Relaxed structures: In2Al2PSb3

In In2Al2PSb3, one P atom in 4 was replaced by Ge or As. All runs used one cell of 32 atoms, in which the atoms and the lattice relaxed.

Ge substituting for P in In2Al2PSb3 (P-4m2), 1 in 4, relaxed in r2SCAN (VASP):
{"group": "I-4m2", "cell": {"a": 8.753, "c": 25.09}, "sites": [["Al", "8i", 0, 0.2481, 0.0633], ["Al", "8i", 0, 0.2532, 0.5606], ["Ge", "2c", 0, 0.5, 0.25], ["In", "8i", 0, 0.249, 0.8063], ["In", "8i", 0, 0.2494, 0.3069], ["P", "2d", 0, 0.5, 0.75], ["P", "4e", 0, 0, 0.2506], ["Sb", "2a", 0, 0, 0], ["Sb", "2b", 0, 0, 0.5], ["Sb", "4f", 0, 0.5, 0.0024], ["Sb", "16j", 0.2469, 0.2509, 0.6226]]}

Ge substituting for P in In2Al2PSb3 (P-4m2), 1 in 4, relaxed in PBEsol (VASP):
{"group": "I-4m2", "cell": {"a": 8.72, "c": 24.992}, "sites": [["Al", "8i", 0, 0.2476, 0.0636], ["Al", "8i", 0, 0.2537, 0.5606], ["Ge", "2c", 0, 0.5, 0.25], ["In", "8i", 0, 0.2491, 0.3068], ["In", "8i", 0, 0.2491, 0.806], ["P", "2d", 0, 0.5, 0.75], ["P", "4e", 0, 0, 0.2507], ["Sb", "2a", 0, 0, 0], ["Sb", "2b", 0, 0, 0.5], ["Sb", "4f", 0, 0.5, 0.0028], ["Sb", "16j", 0.2465, 0.2511, 0.623]]}

As substituting for P in In2Al2PSb3 (P-4m2), 1 in 4, relaxed in r2SCAN (VASP):
{"group": "I-4m2", "cell": {"a": 8.793, "c": 24.87}, "sites": [["Al", "8i", 0, 0.2494, 0.0624], ["Al", "8i", 0, 0.2514, 0.5614], ["As", "2c", 0, 0.5, 0.25], ["In", "8i", 0, 0.2445, 0.3082], ["In", "8i", 0, 0.2504, 0.8067], ["P", "2d", 0, 0.5, 0.75], ["P", "4e", 0, 0, 0.2498], ["Sb", "2a", 0, 0, 0], ["Sb", "2b", 0, 0, 0.5], ["Sb", "4f", 0, 0.5, 0.001], ["Sb", "16j", 0.2486, 0.2511, 0.8772]]}

As substituting for P in In2Al2PSb3 (P-4m2), 1 in 4, relaxed in PBEsol (VASP):
{"group": "I-4m2", "cell": {"a": 8.764, "c": 24.757}, "sites": [["Al", "8i", 0, 0.2493, 0.0626], ["Al", "8i", 0, 0.2515, 0.5615], ["As", "2c", 0, 0.5, 0.25], ["In", "8i", 0, 0.2442, 0.3081], ["In", "8i", 0, 0.2505, 0.8065], ["P", "2d", 0, 0.5, 0.75], ["P", "4e", 0, 0, 0.2498], ["Sb", "2a", 0, 0, 0], ["Sb", "2b", 0, 0, 0.5], ["Sb", "4f", 0, 0.5, 0.0011], ["Sb", "16j", 0.2485, 0.2512, 0.8768]]}
